Relaxed structures from a DFT study of interstitial C in ZnSe (F-43m)

They can include metastable forms and reference structures, such as a clean host or a free molecule. Learned potentials proposed many of the starting structures, and made any amorphous part.

A periodic cell (CSe27Zn27, atomic moments summing to 1.2 μB), relaxed in r2SCAN:
55
Lattice="-8.4998 0 8.4998 0 8.4998 8.4998 -8.4998 8.4998 0" pbc="T T T"
Zn -0.093 0.078 0.103
Zn -5.601 2.804 2.796
Zn -8.509 11.316 2.868
Se -4.221 4.227 4.222
Se -7.053 7.047 4.207
Se -9.955 9.815 4.201
Zn -2.799 2.803 5.603
Zn -5.633 5.661 5.634
Zn -8.48 8.487 5.627
Zn -8.531 2.875 5.681
Zn -6.041 0.415 6.037
Se -9.908 7.027 7.004
Se -7.023 9.866 7.03
Se -9.842 12.681 7.006
Se -7.063 4.249 7.067
Se -4.204 7.046 7.057
Se -12.716 9.982 7.144
Zn -11.317 8.429 8.446
Zn -8.445 11.278 8.444
Zn -11.243 14.118 8.405
Zn -5.68 2.878 8.538
Zn -8.484 5.664 8.494
Zn -5.624 8.484 8.488
Zn -2.853 11.307 8.521
Se -9.85 9.821 9.844
Se -7.003 12.682 9.842
Se -9.893 4.221 9.906
Se -12.734 7.048 9.882
Se -6.994 7.026 9.924
Se -15.569 9.926 9.938
Se -12.631 12.688 9.853
Se -9.867 15.501 9.873
Se -4.193 9.813 9.963
Zn -8.401 14.117 11.243
Zn -11.302 5.656 11.302
Zn -8.452 8.432 11.308
Zn -14.136 8.485 11.307
Zn -11.268 11.231 11.261
Zn -13.867 14.209 11.265
Zn -11.35 16.733 11.356
C -12.292 15.257 12.301
Se -9.846 12.681 12.628
Se -9.88 7.05 12.735
Se -12.707 9.887 12.714
Se -7.139 9.979 12.711
Se -15.518 12.732 12.67
Se -13.573 15.384 13.622
Zn -11.234 14.203 13.873
Zn -11.301 8.486 14.142
Zn -14.127 11.346 14.133
Zn -16.921 14.146 14.119
Se -12.652 12.715 15.527
Se -9.923 9.923 15.576
Se -15.737 15.602 15.75
Zn -14.107 14.135 16.917

A periodic cell (CSe27Zn27, charge -1, atomic moments summing to 0.6 μB), relaxed in r2SCAN:
55
Lattice="-8.4998 0 8.4998 0 8.4998 8.4998 -8.4998 8.4998 0" pbc="T T T"
Zn -0.142 0.054 0.157
Zn -8.506 11.323 2.883
Se -4.219 4.249 4.215
Se -7.047 7.045 4.198
Se -9.954 9.838 4.213
Zn -2.789 2.831 5.612
Zn -5.632 5.667 5.64
Zn -8.503 8.47 5.629
Zn -8.505 2.854 5.702
Zn -5.988 0.459 5.941
Se -9.934 6.977 6.952
Se -7.027 9.848 7.032
Se -9.832 12.704 7.011
Se -7.058 4.252 7.079
Se -4.193 7.05 7.061
Se -12.704 10.01 7.141
Zn -11.312 8.407 8.387
Zn -8.443 11.277 8.44
Zn -11.228 14.128 8.434
Zn -5.678 2.867 8.537
Zn -8.482 5.706 8.489
Zn -5.626 8.477 8.512
Zn -2.867 11.326 8.508
Se -9.839 9.783 9.817
Se -12.615 12.653 9.832
Se -6.999 12.71 9.812
Se -9.88 4.228 9.893
Se -12.731 7.049 9.865
Se -6.947 6.981 9.95
Se -15.581 9.928 9.939
Se -4.192 9.834 9.959
Se -9.939 15.528 9.957
Zn -11.238 11.212 11.239
Zn -8.414 14.117 11.229
Zn -11.288 5.666 11.288
Zn -8.41 8.419 11.291
Zn -14.132 8.488 11.293
Zn -5.605 11.337 11.265
Zn -13.753 14.163 11.342
Zn -11.494 16.728 11.5
C -12.328 15.213 12.393
Se -9.78 12.61 12.609
Se -9.863 7.055 12.729
Se -12.696 9.881 12.71
Se -7.148 10.024 12.668
Se -15.517 12.727 12.683
Zn -11.277 14.121 13.717
Se -13.686 15.438 13.694
Zn -11.285 8.489 14.143
Zn -14.13 11.339 14.138
Zn -16.88 14.173 14.14
Se -12.652 12.718 15.503
Se -9.921 9.926 15.594
Se -15.785 15.631 15.794
Zn -14.115 14.167 16.853

A periodic cell (CSe64Zn64, charge +2), relaxed in r2SCAN:
129
Lattice="-11.333 0 11.333 0 11.333 11.333 -11.333 11.333 0" pbc="T T T"
Zn -5.645 5.642 0.021
Zn -2.938 3.059 0.193
Zn -8.55 11.288 2.783
Zn -5.661 2.843 2.86
Zn -0.193 3.062 2.943
Zn -8.468 5.626 2.865
Zn -2.914 5.822 2.913
Se -7.089 7.105 4.244
Se -9.964 9.929 4.206
Se -12.753 12.756 4.224
Se -4.253 4.282 4.255
Zn -0.022 5.646 5.648
Zn -8.493 8.547 5.634
Zn -8.473 2.843 5.671
Zn -2.86 2.843 5.662
Zn -11.312 5.641 5.689
Zn -5.666 5.708 5.665
Zn -14.17 8.5 5.673
Zn -11.34 11.352 5.676
Zn -8.503 14.136 5.671
Se -9.924 7.139 7.041
Se -7.078 4.284 7.078
Se -4.244 7.105 7.089
Se -12.764 9.939 7.066
Se -7.077 9.934 7.076
Se -9.918 12.743 7.08
Se -15.597 12.753 7.069
Se -12.756 15.564 7.064
Zn -11.14 3.059 8.395
Zn -8.42 5.821 8.418
Zn -11.361 19.66 8.402
Zn -5.672 2.844 8.472
Zn -2.865 5.627 8.469
Zn -14.166 5.705 8.5
Zn -16.993 8.5 8.497
Zn -11.334 8.544 8.484
Zn -5.637 8.545 8.491
Zn -8.502 11.334 8.501
Zn -2.797 11.274 8.537
Zn -14.172 11.357 8.494
Zn -5.672 14.136 8.503
Zn -11.338 14.164 8.498
Zn -8.488 16.947 8.488
Se -9.875 4.453 9.876
Se -12.771 7.134 9.895
Se -7.041 7.138 9.924
Se -15.601 9.94 9.903
Se -9.916 9.927 9.916
Se -7.08 12.743 9.918
Se -18.443 12.757 9.912
Se -12.752 12.752 9.914
Se -15.603 15.563 9.91
Se -9.912 15.566 9.912
Se -12.766 18.348 9.901
Se -4.209 9.925 9.965
Zn -8.393 3.06 11.14
C -11.328 0.937 11.34
Zn -5.688 5.643 11.312
Zn -11.333 5.812 11.333
Zn -14.182 8.544 11.332
Zn -8.484 8.544 11.333
Zn -11.333 11.347 11.333
Zn -16.992 11.353 11.326
Zn -5.676 11.353 11.34
Zn -14.169 14.164 11.328
Zn -8.498 14.164 11.338
Zn -11.333 16.956 11.334
Zn -14.267 19.659 11.308
Zn -11.333 21.684 11.337
Zn -8.4 19.66 11.359
Se -21.457 13.058 12.542
Se -15.626 7.139 12.742
Se -18.461 9.93 12.702
Se -15.587 12.743 12.748
Se -12.79 4.453 12.792
Se -9.895 7.134 12.771
Se -12.75 9.927 12.75
Se -7.066 9.94 12.764
Se -9.914 12.752 12.752
Se -4.222 12.756 12.753
Se -18.426 15.581 12.77
Se -12.754 15.566 12.755
Se -7.063 15.563 12.756
Se -15.644 18.333 12.782
Se -9.899 18.347 12.767
Se -12.895 20.938 12.896
Zn -8.5 5.706 14.166
Zn -17.033 8.547 14.173
Zn -11.332 8.545 14.182
Zn -5.674 8.501 14.17
Zn -14.166 11.334 14.164
Zn -8.495 11.358 14.172
Zn -16.996 14.136 14.164
Zn -11.329 14.164 14.168
Zn -14.179 16.947 14.179
Zn -14.17 22.656 14.17
Zn -11.306 19.659 14.267
Se -18.475 12.724 15.525
Se -12.742 7.139 15.625
Se -15.591 9.934 15.589
Se -9.902 9.94 15.601
Se -12.749 12.743 15.586
Se -7.068 12.753 15.598
Se -15.601 15.535 15.601
Se -21.23 15.583 15.576
Se -9.91 15.563 15.603
Se -12.781 18.332 15.644
Se -18.408 18.414 15.591
Se -15.579 21.243 15.58
Zn -14.175 8.546 17.029
Zn -8.497 8.501 16.993
Zn -17.002 11.34 16.998
Zn -11.327 11.353 16.99
Zn -14.164 14.136 16.994
Zn -17 16.987 17
Zn -17 22.658 17
Se -9.914 12.756 18.443
Se -18.399 15.536 18.399
Se -12.769 15.579 18.427
Se -21.217 18.336 18.359
Se -15.59 18.413 18.409
Se -18.42 21.243 18.421
Se -12.702 9.926 18.457
Se -15.526 12.725 18.474
Zn -19.831 22.656 19.83
Se -21.106 20.938 21.107
Se -15.572 15.578 21.23
Se -18.356 18.333 21.218
Se -12.53 13.052 21.469

A periodic cell (CSe64Zn64, atomic moments summing to 1.2 μB), relaxed in r2SCAN:
129
Lattice="-11.333 0 11.333 0 11.333 11.333 -11.333 11.333 0" pbc="T T T"
Zn -8.534 8.537 0.002
Zn -5.664 2.837 2.838
Zn -0.242 2.751 2.761
Zn -8.495 5.67 2.84
Zn -2.854 5.686 2.855
Zn -5.584 8.428 2.862
Zn -8.223 11.13 3.018
Se -9.916 9.913 4.25
Se -4.259 4.255 4.259
Se -7.076 7.078 4.261
Se -12.845 12.715 4.32
Zn -8.546 14.166 5.635
Zn -8.496 2.839 5.669
Zn -2.861 2.85 5.691
Zn -11.337 5.67 5.668
Zn -5.662 5.673 5.673
Zn -8.5 8.494 5.671
Zn -2.799 8.486 5.688
Zn -11.344 11.345 5.669
Zn -5.614 11.306 5.716
Se -7.077 4.255 7.08
Se -9.913 7.08 7.082
Se -4.242 7.082 7.086
Se -12.745 9.902 7.077
Se -7.083 9.906 7.087
Se -15.572 12.726 7.063
Se -9.922 12.742 7.083
Se -12.744 15.583 7.075
Zn -5.59 2.859 8.433
Zn -8.496 5.676 8.493
Zn -2.802 5.684 8.487
Zn -11.334 8.496 8.496
Zn -5.665 8.494 8.494
Zn -19.866 11.332 8.539
Zn -14.152 11.33 8.49
Zn -8.5 11.331 8.5
Zn -2.859 11.317 8.482
Zn -11.338 14.171 8.496
Zn -5.704 14.169 8.487
Se -18.295 12.739 9.819
Se -9.916 4.255 9.915
Se -12.745 7.072 9.906
Se -7.079 7.086 9.914
Se -15.558 9.894 9.898
Se -9.917 9.911 9.912
Se -4.263 9.909 9.914
Se -12.748 12.748 9.915
Se -7.091 12.743 9.922
Se -15.554 15.601 9.898
Se -9.919 15.581 9.915
Se -12.74 18.424 9.916
Zn -8.226 3.021 11.124
Zn -11.341 5.674 11.349
Zn -5.61 5.715 11.311
Zn -14.152 8.489 11.33
Zn -8.499 8.502 11.33
Zn -2.862 8.475 11.317
Zn -16.952 11.318 11.323
Zn -11.332 11.333 11.331
Zn -5.664 11.336 11.338
Zn -14.16 14.177 11.325
Zn -8.505 14.169 11.334
Zn -2.886 14.2 11.313
Zn -11.335 17.004 11.331
Zn -5.705 17.013 11.33
Zn -0.253 11.426 11.437
Se -20.433 12.615 12.612
Se -12.836 4.312 12.719
Se -15.565 7.055 12.729
Se -9.915 7.081 12.749
Se -18.294 9.809 12.747
Se -12.747 9.912 12.749
Se -7.091 9.917 12.748
Se -15.565 12.745 12.75
C -22.241 12.748 12.799
Se -9.917 12.748 12.751
Se -4.256 12.75 12.756
Se -12.746 15.583 12.751
Se -7.091 15.579 12.756
Se -18.331 15.652 12.755
Se -15.58 18.424 12.767
Se -9.915 18.412 12.753
Se -12.845 21.182 12.793
Zn -8.543 5.629 14.165
Zn -11.336 8.498 14.169
Zn -5.705 8.484 14.171
Zn -14.16 11.324 14.177
Zn -8.504 11.334 14.169
Zn -16.967 14.167 14.167
Zn -11.331 14.168 14.17
Zn -14.158 17.005 14.17
Zn -11.338 19.826 14.156
Zn -14.22 22.641 14.203
Se -21.323 15.483 15.486
Se -12.739 7.074 15.587
Se -15.552 9.892 15.606
Se -9.921 9.913 15.584
Se -12.746 12.748 15.589
Se -7.09 12.753 15.583
Se -15.573 15.589 15.593
Se -9.915 15.585 15.588
Se -18.454 18.388 15.58
Se -12.749 18.421 15.591
Se -15.64 21.223 15.606
Se -18.332 12.758 15.66
Zn -11.334 11.331 17.007
Zn -5.704 11.328 17.012
Zn -14.16 14.17 17.006
Zn -22.643 16.956 16.958
Zn -17.017 16.998 16.999
Zn -19.847 19.821 17.005
Zn -14.183 19.834 17
Se -12.737 9.913 18.433
Se -15.582 12.762 18.429
Se -9.913 12.751 18.42
Se -18.452 15.575 18.395
Se -12.75 15.59 18.423
Se -21.274 18.407 18.413
Se -15.599 18.413 18.414
Se -18.451 21.245 18.434
Zn -11.338 14.159 19.827
Zn -19.844 17.006 19.823
Zn -14.186 17 19.835
Zn -17.015 19.831 19.83
Zn -22.631 19.869 19.874
Se -12.834 12.787 21.193
Se -15.638 15.602 21.23
Se -18.452 18.434 21.25
Se -21.323 21.338 21.344

A periodic cell (CSe64Zn64, charge -2), relaxed in r2SCAN:
129
Lattice="-11.333 0 11.333 0 11.333 11.333 -11.333 11.333 0" pbc="T T T"
Zn -2.833 5.659 2.842
Zn -11.335 8.529 2.834
Zn -5.659 8.494 2.843
Zn -11.325 14.169 2.846
Zn -2.851 0.016 2.853
Se -7.071 7.048 4.243
Se -4.247 4.233 4.262
Se -9.898 9.922 4.253
Se -12.749 12.751 4.269
Zn -5.708 0.033 5.72
Zn -5.664 5.657 5.692
Zn -8.47 8.494 5.652
Zn -2.828 8.494 5.677
Zn -11.32 11.326 5.671
Zn -14.162 14.167 5.704
Zn -11.338 16.98 5.707
Zn -14.212 8.59 5.761
Se -9.894 7.046 7.032
Se -7.034 9.9 7.05
Se -7.069 4.218 7.102
Se -4.221 7.051 7.104
Se -12.727 9.929 7.12
Se -9.874 12.718 7.062
Se -15.592 12.755 7.12
Se -12.742 15.561 7.127
Zn -8.485 5.665 8.488
Zn -11.305 8.445 8.462
Zn -5.645 8.49 8.496
Zn -14.192 11.299 8.508
Zn -8.455 11.296 8.472
Zn -11.279 14.123 8.506
Zn -8.528 0.027 8.551
Zn -17.058 8.532 8.595
Zn -16.957 14.198 8.586
Zn -14.16 16.99 8.588
Zn -8.628 16.968 8.645
Zn -11.402 19.784 8.607
Se -12.673 12.617 9.831
Se -9.922 4.243 9.896
Se -7.034 7.038 9.913
Se -12.747 7.051 9.888
Se -9.856 9.831 9.862
Se -4.23 9.925 9.893
Se -7.016 12.719 9.855
Se -15.598 9.914 9.963
Se -18.408 12.749 9.955
Se -15.477 15.513 10.019
Se -9.996 15.54 10.015
Se -12.733 18.332 10.054
Zn -11.348 0.034 11.335
Zn -8.491 2.854 11.342
Zn -11.327 5.659 11.323
Zn -8.462 8.45 11.321
Zn -14.149 8.478 11.327
Zn -2.817 8.52 11.326
Zn -11.276 11.245 11.281
Zn -5.655 11.318 11.321
Zn -8.456 14.123 11.258
Zn -5.677 16.975 11.333
Zn -16.978 11.352 11.417
Zn -13.695 14.206 11.372
Zn -16.933 16.954 11.356
Zn -8.576 19.799 11.411
Zn -11.579 16.67 11.68
C -12.435 15.158 12.549
Se -9.748 12.576 12.639
Se -15.579 7.061 12.746
Se -12.731 9.884 12.73
Se -7.095 9.917 12.737
Se -15.524 12.762 12.716
Se -4.257 12.755 12.75
Se -7.101 15.563 12.745
Se -15.695 18.571 12.746
Se -12.747 4.241 12.751
Se -9.904 7.059 12.75
Se -18.435 9.891 12.769
Se -21.243 12.756 12.762
Se -18.401 15.586 12.766
Se -10.004 18.361 12.775
Se -12.762 21.284 12.764
Zn -11.251 14.123 13.72
Se -13.784 15.424 13.929
Zn -11.331 8.486 14.164
Zn -5.75 8.569 14.225
Zn -8.476 11.283 14.216
Zn -19.799 11.352 14.192
Zn -14.152 11.356 14.157
Zn -16.854 14.242 14.162
Zn -5.686 14.167 14.17
Zn -19.818 16.992 14.189
Zn -8.55 16.985 14.18
Zn -14.6 17.46 14.565
Se -12.584 12.646 15.487
Se -9.975 15.514 15.502
Se -12.739 7.06 15.594
Se -15.561 9.896 15.578
Se -9.927 9.887 15.609
Se -18.367 12.766 15.562
Se -7.102 12.759 15.607
Se -21.243 15.576 15.608
Se -18.497 18.473 15.643
Se -15.621 21.293 15.627
Se -12.767 18.585 15.692
Se -15.983 15.732 15.901
Zn -13.911 14.477 16.412
Zn -11.341 16.98 16.913
Zn -11.355 11.292 17.034
Zn -16.936 11.376 17.006
Zn -19.787 14.15 16.99
Zn -8.554 14.206 16.986
Zn -8.575 8.512 17.079
Zn -17.276 17.143 17.288
Se -15.471 12.838 18.272
Se -12.768 15.593 18.334
Se -9.925 12.745 18.426
Se -12.756 9.876 18.467
Se -21.297 18.402 18.491
Se -15.636 18.484 18.501
Se -18.455 21.265 18.465
Se -18.552 15.563 18.576
Zn -16.921 14.112 19.736
Zn -14.221 11.387 19.754
Zn -11.369 14.188 19.782
Zn -14.178 16.981 19.787
Se -12.762 12.758 21.224
Se -15.589 15.573 21.226
Se -18.47 18.408 21.307
Se -21.273 21.245 21.287
Zn -14.168 14.169 22.648

A periodic cell (CSe64Zn64, charge -1, atomic moments summing to 0.6 μB), relaxed in r2SCAN:
129
Lattice="-11.333 0 11.333 0 11.333 11.333 -11.333 11.333 0" pbc="T T T"
Zn -0.008 0.016 0.008
Zn -2.841 5.667 2.844
Zn -11.333 8.508 2.823
Zn -5.676 8.492 2.839
Zn -8.492 11.339 2.845
Zn -11.335 14.169 2.845
Zn -2.851 0.011 2.854
Se -7.095 7.055 4.24
Se -9.914 9.915 4.248
Se -4.258 4.244 4.261
Se -12.757 12.752 4.266
Zn -5.705 0.047 5.716
Zn -5.681 5.663 5.681
Zn -8.505 8.479 5.655
Zn -2.837 8.494 5.677
Zn -11.341 11.321 5.669
Zn -14.167 14.177 5.694
Zn -11.34 16.993 5.691
Zn -14.217 8.586 5.763
Se -9.929 7.039 7.048
Se -7.089 4.23 7.095
Se -4.239 7.056 7.095
Se -12.751 9.941 7.125
Se -7.068 9.881 7.064
Se -9.891 12.716 7.056
Se -15.596 12.775 7.117
Se -12.745 15.573 7.113
Zn -8.529 0.031 8.534
Zn -8.502 5.668 8.495
Zn -11.334 8.465 8.473
Zn -5.657 8.482 8.499
Zn -14.202 11.333 8.516
Zn -8.478 11.303 8.479
Zn -11.277 14.149 8.486
Zn -17.046 8.535 8.565
Zn -16.972 14.21 8.574
Zn -14.169 16.992 8.559
Zn -8.563 16.996 8.571
Zn -11.381 19.802 8.566
Se -12.669 12.653 9.841
Se -9.922 4.255 9.922
Se -7.059 7.047 9.918
Se -12.757 7.076 9.915
Se -9.877 9.844 9.875
Se -4.246 9.92 9.905
Se -7.043 12.715 9.884
Se -18.421 12.759 9.945
Se -9.921 15.556 9.931
Se -15.602 9.929 9.951
Se -15.483 15.532 10.014
Se -12.74 18.357 10.003
Zn -11.335 5.673 11.338
Zn -14.166 8.506 11.341
Zn -8.474 8.47 11.336
Zn -2.817 8.52 11.32
Zn -11.288 11.259 11.294
Zn -5.663 11.319 11.341
Zn -8.468 14.143 11.276
Zn -2.842 14.169 11.336
Zn -16.955 16.964 11.348
Zn -5.686 16.991 11.341
Zn -17 11.355 11.392
Zn -19.827 14.189 11.354
Zn -13.789 14.162 11.371
Zn -8.568 19.8 11.387
Zn -11.506 16.728 11.5
C -12.351 15.217 12.408
Se -15.587 7.073 12.749
Se -12.745 9.914 12.748
Se -7.115 9.935 12.749
Se -9.791 12.617 12.662
Se -15.545 12.767 12.715
Se -7.104 15.572 12.749
Se -10.006 18.355 12.743
Se -15.724 18.591 12.734
Se -12.754 4.249 12.757
Se -9.911 7.077 12.76
Se -18.44 9.897 12.761
Se -21.25 12.757 12.76
Se -4.261 12.751 12.758
Se -18.401 15.589 12.775
Se -12.763 21.272 12.764
Se -13.7 15.471 13.701
Zn -11.317 14.123 13.756
Zn -11.339 8.505 14.168
Zn -5.761 8.592 14.228
Zn -8.491 11.312 14.215
Zn -14.168 11.374 14.171
Zn -16.921 14.194 14.179
Zn -5.687 14.174 14.169
Zn -19.827 17.002 14.184
Zn -8.561 16.988 14.17
Zn -14.528 17.486 14.479
Se -12.697 12.76 15.534
Se -10.004 15.519 15.484
Se -12.747 7.074 15.59
Se -15.574 9.899 15.574
Se -9.942 9.92 15.605
Se -18.393 12.749 15.571
Se -7.105 12.769 15.604
Se -21.249 15.58 15.597
Se -18.479 18.462 15.632
Se -15.625 21.298 15.632
Se -12.761 18.562 15.703
Se -15.814 15.664 15.817
Zn -14.163 14.189 16.904
Zn -11.357 16.949 16.94
Zn -16.989 11.323 16.985
Zn -11.382 11.353 16.997
Zn -19.813 14.151 16.988
Zn -8.566 14.207 16.976
Zn -8.559 8.53 17.051
Zn -17.173 17.076 17.18
Se -12.755 9.897 18.438
Se -15.562 12.748 18.38
Se -9.938 12.757 18.425
Se -12.775 15.584 18.399
Se -18.503 15.564 18.509
Se -21.282 18.416 18.459
Se -15.628 18.464 18.487
Se -18.448 21.27 18.452
Zn -14.176 11.341 19.816
Zn -16.973 14.146 19.805
Zn -11.352 14.186 19.826
Zn -14.179 16.999 19.828
Se -12.76 12.755 21.25
Se -15.593 15.578 21.249
Se -18.454 18.42 21.288
Se -21.269 21.246 21.272

A periodic cell (CSe64Zn64, charge +1, atomic moments summing to 0.7 μB), relaxed in r2SCAN:
129
Lattice="-11.333 0 11.333 0 11.333 11.333 -11.333 11.333 0" pbc="T T T"
Zn -0.147 0.076 0.098
Zn -0.214 2.733 2.754
Zn -2.836 5.672 2.85
Zn -5.592 8.437 2.855
Zn -8.146 10.996 3.16
Se -4.251 4.248 4.248
Se -7.076 7.079 4.248
Se -9.937 9.889 4.273
Se -12.817 12.697 4.291
Zn -8.545 14.179 5.65
Zn -2.846 2.852 5.678
Zn -5.654 5.671 5.665
Zn -8.485 8.476 5.684
Zn -11.344 11.348 5.701
Zn -5.575 11.294 5.738
Se -7.075 4.251 7.075
Se -9.916 7.086 7.075
Se -4.235 7.08 7.079
Se -12.752 9.902 7.084
Se -7.075 9.909 7.084
Se -15.567 12.728 7.061
Se -9.912 12.745 7.084
Se -12.735 15.577 7.071
Zn -5.591 2.857 8.43
Zn -8.483 5.702 8.46
Zn -11.329 8.502 8.5
Zn -5.649 8.498 8.49
Zn -14.158 11.332 8.499
Zn -8.496 11.33 8.501
Zn -2.822 11.311 8.499
Zn -11.334 14.167 8.5
Zn -5.696 14.165 8.487
Zn -14.128 17.013 8.482
Zn -8.511 17 8.491
Se -18.333 12.734 9.841
Se -9.931 4.284 9.879
Se -12.751 7.08 9.905
Se -7.072 7.089 9.906
Se -15.577 9.905 9.908
Se -9.913 9.911 9.911
Se -4.248 9.914 9.912
Se -12.745 12.743 9.913
Se -7.088 12.743 9.913
Se -15.549 15.592 9.896
Se -9.915 15.578 9.912
Se -12.732 18.424 9.916
Zn -8.108 3.202 10.956
Zn -11.337 5.704 11.345
Zn -5.571 5.746 11.291
Zn -14.156 8.501 11.33
Zn -8.495 8.505 11.326
Zn -2.834 8.493 11.309
Zn -16.945 11.337 11.335
Zn -11.326 11.332 11.33
Zn -5.671 11.332 11.329
Zn -14.144 14.172 11.323
Zn -8.503 14.165 11.329
Zn -2.889 14.185 11.302
Zn -11.331 16.994 11.325
Zn -5.693 17.004 11.328
Zn -8.539 19.836 11.318
Se -12.797 4.278 12.701
Se -15.563 7.057 12.731
Se -9.91 7.084 12.746
Se -18.337 9.844 12.732
Se -12.743 9.911 12.744
Se -7.087 9.912 12.744
Se -15.557 12.746 12.749
Se -9.914 12.745 12.745
Se -4.255 12.746 12.746
Se -12.741 15.58 12.748
Se -7.087 15.578 12.748
Se -9.911 18.407 12.746
C -22.058 12.72 12.769
Se -18.311 15.673 12.752
Se -15.555 18.439 12.766
Se -12.8 21.212 12.784
Se -20.319 12.933 12.891
Zn -11.341 19.799 14.144
Zn -8.546 5.648 14.175
Zn -11.331 8.502 14.166
Zn -5.701 8.485 14.165
Zn -14.141 11.325 14.171
Zn -8.503 11.331 14.161
Zn -2.898 11.299 14.185
Zn -16.937 14.166 14.163
Zn -11.324 14.164 14.161
Zn -5.671 14.165 14.163
Zn -14.149 16.998 14.164
Zn -8.495 16.993 14.164
Se -21.312 15.487 15.489
Se -12.73 7.068 15.579
Se -15.547 9.897 15.593
Se -9.914 9.912 15.579
Se -12.741 12.748 15.582
Se -7.087 12.747 15.578
Se -15.57 15.59 15.592
Se -9.913 15.581 15.581
Se -18.445 18.391 15.578
Se -12.746 18.414 15.59
Se -15.629 21.22 15.601
Se -18.319 12.753 15.668
Zn -14.124 8.484 17.011
Zn -8.514 8.491 17.001
Zn -11.329 11.327 16.991
Zn -5.698 11.329 17.006
Zn -14.148 14.167 16.997
Zn -8.494 14.169 16.987
Zn -22.638 16.964 16.966
Zn -17.013 17.002 17
Zn -11.326 16.996 16.993
Zn -14.177 19.828 17
Se -12.727 9.914 18.426
Se -9.909 12.747 18.406
Se -15.551 12.763 18.442
Se -18.44 15.575 18.395
Se -12.745 15.59 18.416
Se -21.262 18.413 18.417
Se -15.598 18.414 18.415
Se -18.444 21.245 18.43
Zn -8.542 11.322 19.836
Zn -11.334 14.149 19.796
Zn -14.177 17.002 19.826
Zn -17.014 19.83 19.83
Zn -22.634 19.868 19.869
Se -12.781 12.784 21.227
Se -15.622 15.596 21.224
Se -18.44 18.425 21.248
Se -21.292 21.341 21.344

A periodic cell (CSe64Zn64, charge +3, atomic moments summing to 0.6 μB), relaxed in r2SCAN:
129
Lattice="-11.333 0 11.333 0 11.333 11.333 -11.333 11.333 0" pbc="T T T"
Zn -2.814 2.814 0
Zn -0.074 0.071 0.073
Zn -8.607 8.613 0.076
Zn -5.337 5.344 0.281
Zn -0.002 2.815 2.811
Zn -11.319 8.497 2.834
Zn -8.501 11.329 2.836
Zn -8.496 5.688 2.859
Zn -5.685 8.504 2.859
Se -4.245 4.247 4.244
Se -7.074 7.079 4.25
Se -9.904 9.905 4.239
Se -12.753 12.747 4.243
Zn -5.327 0.297 5.324
Zn -0.287 5.342 5.329
Zn -14.081 8.485 5.641
Zn -11.32 11.325 5.635
Zn -8.486 14.084 5.644
Zn -2.83 2.83 5.662
Zn -8.502 2.872 5.683
Zn -11.312 5.661 5.657
Zn -5.662 5.67 5.66
Zn -8.493 8.499 5.664
Zn -2.864 8.504 5.68
Zn -5.661 11.311 5.658
Se -7.074 4.259 7.072
Se -9.902 7.07 7.067
Se -4.252 7.079 7.071
Se -12.721 9.905 7.066
Se -7.069 9.903 7.07
Se -15.571 12.745 7.114
Se -9.903 12.721 7.068
Se -12.744 15.574 7.115
Zn -11.329 2.837 8.498
Zn -5.687 2.872 8.499
Zn -14.086 5.648 8.482
Zn -8.497 5.673 8.495
Zn -2.865 5.69 8.496
Zn -16.617 8.523 8.507
Zn -11.295 8.491 8.482
Zn -5.665 8.498 8.492
Zn -14.088 11.327 8.481
Zn -8.487 11.3 8.484
Zn -2.838 11.329 8.498
Zn -11.317 14.098 8.479
Zn -5.648 14.084 8.482
Zn -8.523 16.621 8.501
Zn -8.602 0.086 8.599
Zn -0.084 8.613 8.601
Se -9.904 4.238 9.902
Se -12.722 7.073 9.9
Se -7.069 7.07 9.9
Se -9.909 9.91 9.906
Se -4.24 9.905 9.904
Se -7.072 12.722 9.9
Se -18.402 12.751 9.908
Se -12.741 12.751 9.917
Se -15.57 15.574 9.9
Se -12.745 18.4 9.903
Se -15.509 9.981 9.978
Se -9.977 15.516 9.975
Zn -8.501 2.837 11.324
Zn -11.319 5.645 11.313
Zn -5.659 5.661 11.309
Zn -14.095 8.485 11.317
Zn -8.486 8.491 11.292
Zn -2.837 8.495 11.316
Zn -11.322 11.323 11.318
Zn -5.64 11.325 11.317
Zn -8.48 14.1 11.316
Zn -14.166 14.171 11.329
Zn -17.017 11.371 11.366
Zn -11.365 17.02 11.364
Se -12.75 4.25 12.747
Se -15.575 7.111 12.742
Se -9.904 7.074 12.718
Se -18.405 9.912 12.747
Se -12.749 9.921 12.745
Se -7.07 9.906 12.719
Se -15.571 12.756 12.75
Se -9.92 12.751 12.738
Se -18.391 15.56 12.724
Se -12.749 15.574 12.746
Se -7.107 15.572 12.74
Se -15.557 18.39 12.721
Se -9.905 18.401 12.743
Se -12.753 21.224 12.75
Se -4.248 12.747 12.751
Se -21.236 12.758 12.757
Zn -8.487 5.648 14.08
Zn -11.321 8.486 14.091
Zn -5.646 8.485 14.078
Zn -8.486 11.327 14.086
Zn -2.809 11.327 14.137
Zn -14.164 5.664 14.16
Zn -14.168 11.335 14.162
Zn -16.989 14.167 14.162
Zn -11.332 14.171 14.162
Zn -5.662 14.163 14.162
Zn -14.162 16.989 14.159
Se -9.983 9.982 15.507
Se -18.371 18.367 15.51
Se -15.553 21.192 15.55
Se -12.746 7.113 15.571
Se -15.571 9.904 15.567
Se -18.391 12.725 15.56
Se -7.116 12.747 15.568
Se -12.753 12.755 15.565
Se -21.191 15.556 15.554
Se -15.579 15.582 15.577
Se -9.903 15.575 15.567
Se -12.723 18.39 15.554
Zn -8.509 8.523 16.61
Zn -11.371 11.373 17.012
Zn -14.166 14.165 16.985
Zn -16.987 16.985 16.982
Se -12.751 9.913 18.399
Se -15.562 12.724 18.389
Se -9.911 12.751 18.398
Se -18.371 15.513 18.368
Se -12.728 15.559 18.388
Se -15.513 18.368 18.366
Se -20.966 18.629 18.627
Se -18.624 20.958 18.62
C -19.383 19.382 19.376
Se -18.636 18.624 20.959
Se -12.759 12.755 21.235
Se -15.557 15.554 21.19
Se -21.329 21.329 21.322
